Trigonal AuAlF6 from first principles

AuAlF6 was derived from CuAlF6 (R-3) by replacing Cu by Au.

How was it computed?
Structure relaxed by r2SCAN in our DFT code. Relaxed separately: the hybrid HSE06 (our DFT code), PBEsol (our DFT code) and the machine-learned potential SevenNet-0.

Computing times, on virtual CPUs of a shared AMD EPYC server
Method | k-points | One run
r2SCAN (our DFT code) | 9×9×9 | 46 s on 1 CPU
PBEsol (our DFT code) | 9×9×9 | 31 s on 1 CPU
r2SCAN+D3(BJ)-ATM (our DFT code) | 9×9×9 | 90 s on 1 CPU
HSE06 (our DFT code) | 9×9×9 | 40 s on 8 CPUs
SevenNet-0 | n/a | under 1 s on 1 CPU
One run is the wall time to compute the 8-atom cell from scratch, at fixed geometry with those k-points, plus any analysis of its bands, orbitals and charges, which differs between methods.

HSE06 tends to make a metal's bands too wide and its moments too large, so a GGA is often nearer to measurement. The density of states is a broadened average over interpolated bands, and can be 20% or more from the value at the Fermi level itself. A review of the runs doubts the band gap and density of states from r2SCAN (our DFT code), PBEsol (our DFT code), SOGGA11 (VASP), r2SCAN+D3(BJ)-ATM (our DFT code) and HSE06 (our DFT code), as a missing or small moment may come from starting with too little spin, or none. A review of the runs doubts the highest phonon at Γ from HSE06 (our DFT code), as the result may have an error that comes from the set-up or the analysis.

Where are the atoms?
The crystal is trigonal (R-3). Its primitive cell in extended XYZ format, in Å:
8
Lattice="2.4735 1.428 4.5583 -2.4735 1.428 4.5583 0 -2.8561 4.5583" pbc="T T T"
F -0.722 -1.296 5.801
F 0.722 1.296 7.874
F -0.762 1.273 5.801
F 0.762 -1.273 7.874
F 1.483 0.023 5.801
F -1.483 -0.023 7.874
Al 0 0 6.837
Au 0 0 0

What is known of its stability?
At 0 K, r2SCAN finds it unstable, with imaginary vibration at the zone centre (down to 309i cm⁻¹).

What does the calculation predict?
Method | Formation energy (eV/atom) | Volume per atom (Å³) | Density of states at E_F (states/eV per atom) | Highest phonon at Γ (cm⁻¹)
r2SCAN | −2.285 | 12.08 | 1.27 | 593
HSE06 | −2.045 | 12.96 | 0.87 | 638
PBEsol | −2.075 | 12.36 | 1.25 | 578
SevenNet-0 | −2.123 | 12.93 | n/a | 570

It has no band gap in r2SCAN, and the states at the Fermi level are mainly Au d and F p. It has none in HSE06 either. SOGGA11 in the program VASP disagrees on the volume per atom, giving 14.75 Å³. The hybrid HISS in our DFT code has no result, as its electronic state failed the program's own checks.